Relaxed structures: Si3C5

In Si3C5, every Si atom was replaced by Ge or Sn. Each began in the structure of Si3C5, and the atoms and the lattice relaxed within its symmetry.

Ge3C5 (P-43m), held on the lattice of Si3C5, relaxed in PBEsol (GPAW):
{"group": "P-43m", "cell": {"a": 4.186}, "sites": [["C", "1a", 0, 0, 0], ["C", "4e", 0.2185, 0.2185, 0.7815], ["Ge", "3c", 0, 0.5, 0.5]]}
